Relaxed structures: TiFe3Co2

Films of TiFe3Co2 with (100) faces were cut to different thicknesses. Each has the bulk's composition, and bare surfaces. Indices refer to the conventional cell of the ordered crystal (Cmmm). On the cubic axes of the simpler crystal in which Ti and Co aren't told apart, (100) is of the type {110}. The in-plane lattice was held at the bulk's, and all atoms relaxed.

TiFe3Co2 (Cmmm), spin-polarized, relaxed in PBE (GPAW) (doubtful):
{"group": "Cmmm", "cell": {"a": 4.023, "b": 12.212, "c": 2.956}, "sites": [["Co", "4j", 0, 0.1674, 0.5], ["Fe", "2a", 0, 0, 0], ["Fe", "4i", 0, 0.3288, 0], ["Ti", "2c", 0, 0.5, 0.5]]}

The (100) surface of TiFe3Co2 (Cmmm), 4.0 Å film, spin-polarized, relaxed in PBE (GPAW) (doubtful):
12
Lattice="2.9556 0 0 0 12.2124 0 0 0 15.0022" pbc="T T F"
Ti 1.478 0 6.253
Fe 0 2.16 6.458
Fe 0 10.053 6.458
Co 1.478 4.133 6.699
Fe 0 6.106 6.719
Co 1.478 8.08 6.699
Fe 0 0 8.283
Co 1.478 1.973 8.303
Co 1.478 10.239 8.303
Fe 0 3.946 8.544
Fe 0 8.266 8.544
Ti 1.478 6.106 8.749

The (100) surface of TiFe3Co2 (Cmmm), 6.0 Å film, spin-polarized, relaxed in PBE (GPAW) (doubtful):
18
Lattice="2.9556 0 0 0 12.2124 0 0 0 17.0044" pbc="T T F"
Ti 1.478 0 6.4
Fe 0 6.106 6.435
Fe 0 2.11 6.563
Co 1.478 4.078 6.575
Co 1.478 8.135 6.575
Fe 0 10.103 6.563
Fe 0 0 8.502
Co 1.478 2.012 8.502
Fe 0 4.017 8.502
Ti 1.478 6.106 8.502
Fe 0 8.196 8.502
Co 1.478 10.2 8.502
Fe 0 2.11 10.441
Co 1.478 4.078 10.429
Co 1.478 8.135 10.429
Fe 0 10.103 10.441
Ti 1.478 0 10.604
Fe 0 6.106 10.569

The (100) surface of TiFe3Co2 (Cmmm), 8.0 Å film, spin-polarized, relaxed in PBE (GPAW) (doubtful):
24
Lattice="2.9556 0 0 0 12.2124 0 0 0 19.0066" pbc="T T F"
Ti 1.478 0 6.334
Fe 0 6.106 6.436
Fe 0 2.136 6.536
Fe 0 10.076 6.536
Co 1.478 4.104 6.607
Co 1.478 8.109 6.607
Fe 0 0 8.365
Co 1.478 2.034 8.468
Fe 0 4.03 8.518
Fe 0 8.182 8.518
Co 1.478 10.178 8.468
Ti 1.478 6.106 8.553
Ti 1.478 0 10.454
Fe 0 2.076 10.489
Co 1.478 4.072 10.538
Co 1.478 8.141 10.538
Fe 0 10.137 10.489
Fe 0 6.106 10.642
Co 1.478 2.002 12.399
Co 1.478 10.21 12.399
Fe 0 3.97 12.47
Fe 0 8.242 12.47
Fe 0 0 12.571
Ti 1.478 6.106 12.672
